Relaxed structures: HfO2

In HfO2, a fraction x of the Hf atoms was replaced by Ti. Every composition used one cell of 12 atoms with 4 of these sites, and the atoms and the lattice relaxed.

HfTiO4 (I41/a), unstable to distortion according to a learned potential, relaxed in PBEsol (VASP):
{"group": "I4_1/a", "origin": 2, "cell": {"a": 4.924, "c": 10.322}, "sites": [["Hf", "4b", 0, 0.25, 0.625], ["O", "16f", 0.1875, 0.0176, 0.7872], ["Ti", "4a", 0, 0.25, 0.125]]}
